Relaxed structures from a DFT study of As on O's site in NbO2 (I41/a)

They can include metastable forms and reference structures, such as a clean host or a free molecule. Learned potentials proposed many of the starting structures, and made any amorphous part.

A periodic cell (32 Nb and 64 O atoms), relaxed in DD-RSH-CAM:
96
Lattice="-6.8629 -6.8629 -2.9952 -6.8629 6.8629 -2.9952 0 0 -11.981" pbc="T T T"
O -11.979 0.17 -16.397
O -6.996 -5.119 -15.005
Nb -8.715 -2.116 -14.975
O -10.573 -1.806 -14.966
O -10.069 1.687 -14.927
O -7.099 1.684 -14.943
Nb -8.592 -5.046 -13.692
Nb -5.134 5.009 -13.669
Nb -5.158 -1.579 -13.636
Nb -8.588 1.454 -13.617
O -8.588 -0.424 -13.498
O -11.974 0.32 -13.489
O -5.188 0.316 -13.486
O -5.167 3.101 -13.469
O -8.57 3.722 -13.493
O -5.119 -3.631 -13.422
O -8.584 -3.1 -13.285
Nb -12.002 -1.575 -13.294
Nb -8.406 5.088 -12.21
Nb -5.304 -5.152 -12.125
Nb -1.896 -1.748 -12.136
O -7.188 -5.167 -11.981
O -10.49 -1.707 -11.987
O -6.543 -1.716 -11.99
O -3.793 -1.708 -11.954
O -9.946 1.739 -11.996
O -7.238 1.737 -11.999
O -3.323 1.689 -12.016
O -6.531 5.151 -11.966
Nb -11.887 1.737 -11.782
Nb -5.288 1.72 -11.795
Nb -8.437 -1.695 -11.738
O -5.153 -3.757 -10.488
O -1.702 -0.334 -10.499
O -8.581 -0.14 -10.467
O -5.22 0.183 -10.494
O -5.194 3.255 -10.516
O -8.577 3.879 -10.531
O -8.568 -3.209 -10.439
O -11.979 0.204 -10.415
Nb -5.172 -1.856 -10.309
Nb -8.588 1.938 -10.316
Nb -5.015 1.708 -9.152
Nb -8.756 -1.675 -9.14
O -6.987 -5.174 -9.019
O -10.649 -1.716 -8.956
O -3.634 -1.712 -8.996
O -3.136 1.708 -8.99
O -6.685 5.228 -8.977
O -6.677 -1.708 -8.936
O -10.067 1.753 -8.938
O -7.096 1.757 -8.938
Nb -5.134 -1.572 -7.679
O -1.729 -0.362 -7.694
Nb -8.586 1.988 -7.629
Nb -5.158 5.025 -7.642
O -8.559 -3.088 -7.505
O -8.567 -0.282 -7.501
O -12.016 0.331 -7.497
O -5.163 0.337 -7.484
O -5.187 3.127 -7.477
O -8.585 3.861 -7.506
O -5.113 -3.598 -7.413
Nb -12.035 -1.574 -7.31
Nb -1.726 1.595 -7.27
Nb -8.406 -1.649 -6.218
Nb -5.308 -5.135 -6.128
O -7.189 -5.121 -5.99
O -10.494 -1.717 -6
O -6.527 -1.707 -5.973
O -3.711 -1.618 -5.975
Nb -1.852 -1.31 -5.991
O -9.951 1.696 -6.01
O -7.243 1.7 -5.999
O -3.32 1.742 -6.015
O -6.546 5.158 -5.998
Nb -11.887 1.699 -5.795
Nb -5.29 1.727 -5.815
Nb -8.438 5.134 -5.748
O -8.587 -3.064 -4.698
Nb -1.725 1.621 -4.71
O -5.114 -3.747 -4.499
O -8.585 -0.442 -4.541
O -5.191 0.192 -4.519
O -5.221 3.252 -4.515
O -8.595 3.58 -4.478
Nb -8.589 -5.019 -4.274
Nb -5.14 -1.844 -4.308
O -1.726 -0.326 -4.304
Nb -8.596 1.502 -4.323
Nb -5.013 1.726 -3.157
O -6.688 -1.79 -2.99
O -3.628 -1.718 -3.007
O -3.133 1.737 -3.013
O -6.681 5.144 -2.947
O -1.714 -0.215 -1.456
